Relaxed structures from a DFT study of interstitial K in WO3 (P21/c)

They can include metastable forms and reference structures, such as a clean host or a free molecule. Learned potentials proposed many of the starting structures, and made any amorphous part.

A periodic cell (KO48W16, charge +1), relaxed in r2SCAN:
65
Lattice="0 -10.3897 0 10.5708 0 0.0118 5.0934 -5.1948 7.7434" pbc="T T T"
O 6.56 -8.816 0.021
O 3.986 -6.643 0.037
O 3.951 -1.563 0.026
O 9.255 -6.816 0.08
O 9.272 -1.635 0.071
O 7.749 -10.615 1.691
O 10.298 -10.194 1.733
W 6.625 -9.206 1.747
W 11.681 -9.05 1.73
O 2.407 -5.383 1.7
O 7.662 -5.377 1.733
O 4.999 -4.953 1.706
O 10.294 -4.968 1.707
W 1.263 -3.992 1.661
W 6.423 -3.85 1.664
O 2.446 -10.535 1.762
O 5.093 -10.214 1.845
O 2.797 -7.97 2.134
O 5.462 -2.344 2.117
W 9.233 -11.837 2.213
W 3.804 -11.701 2.229
O 8.097 -8.006 2.215
O 5.465 -7.563 2.165
O 10.737 -7.539 2.151
W 3.947 -6.566 2.231
W 9.079 -6.458 2.183
O 2.802 -2.814 2.177
O 8.095 -2.842 2.173
O 10.799 -2.371 2.205
O 6.507 -9.405 3.85
O 11.819 -9.395 3.824
O 6.461 -4.165 3.791
O 11.781 -4.192 3.848
O 9.132 -11.405 3.925
O 3.856 -6.158 3.937
O 9.161 -6.182 3.914
O 3.852 -11.423 3.959
W 6.54 -3.907 5.521
O 4.892 -13.247 5.62
O 10.165 -13.208 5.638
O 7.583 -12.813 5.635
O 12.848 -12.78 5.618
W 11.898 -9.1 5.56
W 6.387 -8.978 5.556
O 10.186 -8.075 5.593
O 4.841 -8.02 5.563
O 7.546 -7.589 5.556
O 12.843 -7.564 5.559
W 11.717 -3.794 5.555
O 7.892 -5.093 5.895
W 9.11 -11.519 6.041
O 10.657 -10.594 5.992
O 7.944 -10.152 6.017
O 13.276 -10.212 6.027
W 9.211 -6.6 6.015
O 5.311 -5.398 6.046
O 10.586 -5.405 6.027
W 14.507 -11.743 6.091
O 5.357 -10.617 6.066
W 14.377 -6.39 6.108
O 13.19 -5.008 6.112
K 9.015 -14.308 7.744
O 6.39 -14.023 7.715
O 6.384 -8.77 7.692
O 11.677 -8.779 7.675

A periodic cell (KO120W40, charge +1), relaxed in r2SCAN:
161
Lattice="5.0934 -10.3897 7.7434 -10.3788 -5.1948 -7.7494 5.4774 -10.3897 -7.7316" pbc="T T T"
W -3.617 -14.391 -13.821
O -3.661 -14.602 -11.671
O -1.005 -16.578 -11.55
O -6.258 -11.377 -11.558
W -3.7 -14.184 -9.965
O -2.565 -12.783 -9.951
O 0.025 -18.396 -9.9
O -2.565 -18.015 -9.915
W 1.54 -14.174 -9.94
O -5.251 -13.208 -9.914
O 0.013 -13.196 -9.921
O -4.786 -15.779 -9.467
W -1.041 -22.007 -9.392
O -2.245 -20.628 -9.433
W -1.038 -16.798 -9.394
O 0.475 -15.79 -9.41
O -2.206 -15.399 -9.445
W -6.346 -11.634 -9.399
W -1.054 -11.582 -9.393
O -4.821 -10.62 -9.397
O 0.477 -10.604 -9.402
O -7.491 -10.21 -9.426
O -2.226 -10.209 -9.434
O 1.529 -19.159 -7.785
O -3.745 -13.965 -7.791
O 1.528 -13.957 -7.798
O -3.766 -8.768 -7.797
O -1.117 -22.426 -7.687
O -1.122 -17.202 -7.685
O -6.424 -12.043 -7.696
O -1.136 -12.018 -7.694
O 4.161 -12.016 -7.683
O -6.401 -6.827 -7.684
O -0.058 -20.59 -6.082
W 1.435 -19.563 -6.081
O -0.069 -15.366 -6.073
O 5.206 -15.38 -6.063
W -3.807 -14.351 -6.079
W 1.468 -14.367 -6.089
O -5.361 -10.185 -6.088
O -0.06 -10.19 -6.098
O 5.234 -10.185 -6.053
W -3.838 -9.19 -6.093
W 1.452 -9.176 -6.084
O -7.938 -5.395 -6.056
O 2.621 -20.966 -6.033
O -2.662 -15.769 -6.038
O 2.607 -15.775 -6.041
O -2.666 -10.575 -6.045
O 2.627 -10.575 -6.027
O -5.354 -5.005 -6.046
O 0.416 -23.175 -5.556
O 0.382 -17.967 -5.566
W 4.133 -16.999 -5.551
O 2.984 -13.183 -5.559
O -4.894 -12.762 -5.569
O 0.383 -12.767 -5.589
O 5.664 -12.777 -5.578
O -2.321 -7.977 -5.558
O -4.909 -7.594 -5.563
O 0.362 -7.602 -5.591
O 2.997 -23.568 -5.543
W -1.119 -22.205 -5.516
O -2.289 -18.358 -5.524
O 2.976 -18.39 -5.543
W -1.133 -16.933 -5.527
O -2.298 -13.172 -5.539
W -6.432 -11.78 -5.527
W -1.139 -11.768 -5.536
W 4.136 -11.78 -5.545
O -7.599 -7.999 -5.54
O 2.993 -7.994 -5.526
W -6.445 -6.617 -5.523
W -1.168 -6.588 -5.508
O 1.361 -19.841 -3.923
O -3.863 -14.606 -3.91
O 1.372 -14.571 -3.949
O 6.672 -14.598 -3.908
O -3.892 -9.42 -3.926
O 1.362 -9.402 -3.935
O -3.881 -4.205 -3.92
O 4.098 -21.736 -3.82
O 4.107 -16.602 -3.841
O -1.183 -16.542 -3.819
O -6.468 -11.361 -3.822
O -1.17 -11.355 -3.828
O 4.099 -11.393 -3.824
O -1.205 -6.208 -3.795
W 1.317 -19.428 -2.216
W 6.702 -19.432 -2.205
O -0.189 -18.402 -2.178
O 2.511 -18.057 -2.225
O -2.777 -17.986 -2.173
O 7.808 -18.005 -2.204
W -3.907 -14.189 -2.206
W 1.357 -14.221 -2.231
W 6.666 -14.213 -2.196
O -5.455 -13.207 -2.174
O -0.158 -13.188 -2.161
O -2.76 -12.794 -2.197
W -3.919 -9.004 -2.22
W 1.331 -8.982 -2.229
O -0.191 -8.003 -2.167
O -2.779 -7.602 -2.195
O 2.502 -7.588 -2.214
W 1.384 -3.821 -2.172
O -0.166 -2.826 -2.156
O -2.772 -2.403 -2.192
O 5.121 -18.43 -2.145
O 5.141 -13.184 -2.101
O 2.553 -12.849 -2.128
O 2.806 -15.505 -1.824
O 2.885 -10.166 -1.785
O 8.173 -20.605 -1.705
W 4.04 -16.904 -1.721
O -5.007 -15.796 -1.667
O 0.25 -15.785 -1.682
O 5.499 -15.785 -1.7
O -2.42 -15.406 -1.681
W -1.23 -11.597 -1.664
W 4.055 -11.529 -1.713
O -5.021 -10.596 -1.67
O 0.286 -10.586 -1.672
O -2.411 -10.208 -1.714
W -1.262 -6.39 -1.659
O 0.276 -5.413 -1.674
O -2.41 -4.998 -1.695
W -1.254 -16.8 -1.645
O -3.939 -13.963 -0.051
O 1.362 -8.772 -0.065
O 6.651 -19.157 -0.045
O 3.943 -17.151 0.028
K 3.95 -14.285 -0.003
O 1.323 -14.008 -0.027
O 6.626 -14.019 0.006
O -1.313 -12.001 0.042
O 3.974 -11.831 0.031
O -1.334 -6.822 0.048
O 1.338 -3.585 -0.042
W 1.271 -9.174 1.644
O 7.773 -15.785 1.721
O 2.47 -15.715 1.746
W 6.645 -14.387 1.737
W 1.206 -14.349 1.706
O 2.442 -10.548 1.724
O -0.246 -10.18 1.661
O 5.041 -10.148 1.727
O 2.419 -5.386 1.711
W 1.249 -4.002 1.667
O 5.122 -15.419 1.816
O 2.788 -13.125 2.145
O 5.453 -12.785 2.131
O 0.196 -7.58 2.147
O 0.184 -12.771 2.167
W -1.37 -11.749 2.204
W 3.964 -11.736 2.226
O 2.788 -7.975 2.209
O 1.208 -9.422 3.817
O 6.549 -14.598 3.857
O 3.924 -11.376 3.943
W 3.882 -11.627 6.081

A periodic cell (KO48W16, charge +1), relaxed in HSE06:
65
Lattice="0 -10.3897 0 10.5708 0 0.0118 5.0934 -5.1948 7.7434" pbc="T T T"
O 6.573 -8.875 0.017
O 3.979 -6.629 0.03
O 3.954 -1.515 0.013
O 9.245 -6.752 0.071
O 9.268 -1.561 0.068
O 7.78 -10.572 1.749
W 6.62 -9.214 1.74
W 11.674 -9.048 1.733
O 2.445 -5.341 1.748
O 5.037 -4.989 1.745
O 10.328 -5.003 1.746
W 1.263 -4.003 1.661
W 6.417 -3.847 1.666
O 2.478 -10.493 1.799
O 5.114 -10.237 1.839
O 10.332 -10.222 1.779
O 7.692 -5.334 1.793
O 2.754 -7.927 2.106
O 5.42 -7.604 2.122
O 10.7 -7.564 2.107
O 2.763 -2.771 2.132
O 8.061 -2.804 2.133
O 5.431 -2.361 2.061
W 9.234 -11.843 2.216
W 3.795 -11.697 2.225
O 8.05 -7.966 2.174
W 3.944 -6.574 2.23
W 9.067 -6.457 2.189
O 10.764 -2.403 2.159
O 6.482 -9.341 3.849
O 11.81 -9.335 3.832
O 6.459 -4.099 3.807
O 11.773 -4.136 3.85
O 3.866 -11.478 3.945
O 9.151 -11.475 3.923
O 3.872 -6.22 3.931
O 9.165 -6.242 3.911
W 6.549 -3.906 5.527
O 12.884 -12.815 5.646
W 11.902 -9.102 5.559
W 6.39 -8.974 5.554
O 4.883 -7.986 5.607
O 10.222 -8.046 5.643
O 7.584 -7.63 5.602
O 12.883 -7.604 5.609
W 11.724 -3.789 5.551
O 4.926 -13.222 5.673
O 10.205 -13.176 5.663
O 7.618 -12.848 5.67
O 7.872 -5.114 5.885
W 9.111 -11.524 6.041
O 5.323 -10.586 6.028
O 10.619 -10.564 5.966
O 13.243 -10.253 5.974
O 7.908 -10.209 5.972
W 9.217 -6.595 6.018
O 5.28 -5.365 6.008
O 10.554 -5.373 5.993
W 14.513 -11.741 6.092
W 14.378 -6.38 6.106
O 13.162 -5.043 6.055
K 9.014 -14.304 7.745
O 6.384 -14.072 7.729
O 6.392 -8.842 7.694
O 11.683 -8.846 7.686

A periodic cell (KO48W16, net moment 1 μB), relaxed in HSE06:
65
Lattice="0 -10.3897 0 10.5708 0 0.0118 5.0934 -5.1948 7.7434" pbc="T T T"
K 3.939 -9.101 0.028
O 3.966 -6.617 0.013
O 3.973 -1.533 0.004
O 9.274 -6.77 0.065
O 9.253 -1.56 0.056
W 1.176 -9.087 1.71
W 6.647 -9.082 1.742
O 2.466 -5.309 1.749
W 1.313 -3.874 1.664
W 6.497 -3.892 1.657
O 2.489 -10.504 1.783
O 7.773 -10.533 1.754
O 5.141 -10.287 1.844
O 10.367 -10.288 1.799
O 7.739 -5.328 1.75
O 5.083 -5.067 1.78
O 10.392 -5.048 1.774
O 2.69 -7.907 2.076
O 5.332 -7.673 2.101
O 10.634 -7.666 2.137
O 7.981 -2.756 2.114
O 2.716 -2.718 2.118
O 5.351 -2.476 2.094
O 10.653 -2.479 2.149
W 9.182 -11.757 2.211
W 3.911 -11.653 2.235
O 8.006 -7.914 2.163
W 3.896 -6.501 2.225
W 9.195 -6.406 2.193
O 11.834 -9.359 3.843
O 6.494 -4.139 3.816
O 9.116 -11.462 3.936
O 6.476 -9.339 3.852
O 3.834 -6.223 3.942
O 9.172 -6.224 3.926
O 11.789 -4.128 3.862
O 3.885 -11.459 3.963
W 6.553 -3.925 5.532
W 11.904 -9.121 5.566
W 6.39 -8.973 5.553
O 4.873 -7.986 5.605
O 10.222 -8.049 5.62
O 7.58 -7.622 5.595
O 12.872 -7.61 5.621
W 11.725 -3.788 5.559
O 4.931 -13.228 5.651
O 10.199 -13.174 5.662
O 7.608 -12.849 5.676
O 12.887 -12.81 5.652
O 7.879 -5.114 5.91
W 9.096 -11.53 6.028
O 5.325 -10.583 6.036
O 10.609 -10.568 5.954
O 13.245 -10.26 5.999
O 7.898 -10.196 5.974
W 9.225 -6.601 6.012
O 5.276 -5.376 5.996
O 10.561 -5.373 5.999
W 14.523 -11.75 6.087
W 14.367 -6.39 6.097
O 13.157 -5.038 6.06
O 6.368 -14.094 7.712
O 11.667 -14.043 7.747
O 11.658 -8.862 7.67
O 6.38 -8.807 7.682

A periodic cell (KO48W16, charge +1), relaxed in DD-RSH-CAM:
65
Lattice="0 -10.3897 0 10.5708 0 0.0118 5.0934 -5.1948 7.7434" pbc="T T T"
O 6.571 -8.948 0.02
O 3.978 -6.586 0.018
O 3.955 -1.443 0.005
O 9.245 -6.671 0.062
O 9.271 -1.478 0.062
W 6.616 -9.217 1.737
W 11.681 -9.058 1.733
W 1.267 -4.009 1.662
W 6.423 -3.857 1.666
O 7.825 -10.515 1.809
O 10.386 -10.267 1.835
O 2.497 -5.287 1.804
O 10.382 -5.054 1.795
O 5.093 -5.041 1.797
O 2.529 -10.443 1.851
O 5.147 -10.272 1.856
O 7.748 -5.279 1.853
O 2.713 -7.881 2.05
O 5.386 -2.406 2.001
O 7.999 -7.912 2.113
O 5.369 -7.65 2.064
O 10.655 -7.613 2.052
O 2.716 -2.716 2.074
O 8.017 -2.747 2.074
O 10.713 -2.449 2.105
W 9.23 -11.843 2.213
W 3.795 -11.699 2.223
W 3.939 -6.582 2.225
W 9.069 -6.462 2.192
O 6.468 -9.258 3.849
O 11.803 -9.255 3.841
O 6.464 -4.019 3.82
O 3.873 -11.553 3.933
O 9.157 -11.555 3.919
O 3.878 -6.301 3.924
O 9.168 -6.318 3.907
O 11.769 -4.064 3.855
W 6.553 -3.9 5.531
W 11.897 -9.099 5.56
W 6.396 -8.972 5.555
W 11.727 -3.787 5.552
O 4.975 -13.173 5.733
O 10.252 -13.137 5.714
O 7.661 -12.897 5.726
O 12.928 -12.868 5.697
O 10.266 -7.994 5.706
O 4.936 -7.94 5.661
O 7.627 -7.679 5.664
O 12.932 -7.66 5.673
O 10.561 -10.516 5.919
O 7.856 -10.273 5.913
O 13.185 -10.309 5.915
O 10.505 -5.326 5.947
O 7.836 -5.143 5.862
W 9.105 -11.527 6.039
O 5.266 -10.538 5.971
W 9.214 -6.581 6.024
O 5.233 -5.315 5.96
O 13.117 -5.097 5.995
W 14.507 -11.732 6.093
W 14.378 -6.373 6.102
K 9.015 -14.295 7.746
O 6.388 -14.145 7.742
O 6.393 -8.924 7.699
O 11.681 -8.928 7.697

A periodic cell (KO48W16, net moment 1 μB), relaxed in DD-RSH-CAM:
65
Lattice="0 -10.3897 0 10.5708 0 0.0118 5.0934 -5.1948 7.7434" pbc="T T T"
K 3.936 -9.09 0.032
O 9.283 -6.685 0.054
O 9.259 -1.457 0.05
W 1.179 -9.094 1.711
W 6.642 -9.079 1.736
W 1.315 -3.877 1.667
W 6.499 -3.898 1.661
O 2.534 -10.456 1.832
O 7.816 -10.473 1.831
O 2.523 -5.256 1.809
O 7.797 -5.267 1.81
O 5.141 -5.125 1.842
O 10.453 -5.108 1.836
O 5.176 -10.327 1.862
O 10.422 -10.338 1.865
O 2.643 -7.86 2.018
O 5.28 -7.726 2.044
O 7.925 -2.692 2.043
O 5.298 -2.527 2.038
O 7.952 -7.855 2.097
O 10.578 -7.721 2.084
O 2.663 -2.66 2.062
O 10.592 -2.537 2.08
W 9.18 -11.757 2.207
W 3.914 -11.655 2.227
W 3.892 -6.506 2.222
W 9.197 -6.411 2.197
O 6.505 -4.066 3.831
O 9.123 -11.557 3.929
O 3.9 -11.533 3.945
O 11.831 -9.271 3.852
O 6.458 -9.249 3.854
O 3.834 -6.315 3.933
O 9.171 -6.3 3.922
O 11.779 -4.048 3.867
W 6.557 -3.924 5.539
W 11.9 -9.122 5.569
W 6.397 -8.969 5.556
W 11.728 -3.783 5.561
O 4.98 -13.184 5.709
O 10.241 -13.132 5.711
O 7.645 -12.891 5.73
O 12.932 -12.862 5.701
O 10.274 -7.997 5.679
O 4.928 -7.937 5.67
O 7.625 -7.667 5.654
O 12.924 -7.669 5.699
O 10.549 -10.516 5.899
O 7.847 -10.253 5.915
O 13.187 -10.322 5.937
O 5.234 -5.33 5.932
O 7.849 -5.141 5.892
W 9.089 -11.531 6.024
O 5.269 -10.534 5.975
W 9.226 -6.587 6.019
O 10.518 -5.328 5.954
O 13.115 -5.087 5.988
W 14.521 -11.741 6.085
W 14.366 -6.381 6.092
O 6.362 -14.168 7.724
O 11.671 -14.116 7.748
O 9.064 -11.763 7.743
O 11.65 -8.955 7.683
O 6.384 -8.896 7.692
O 9.075 -6.665 7.741
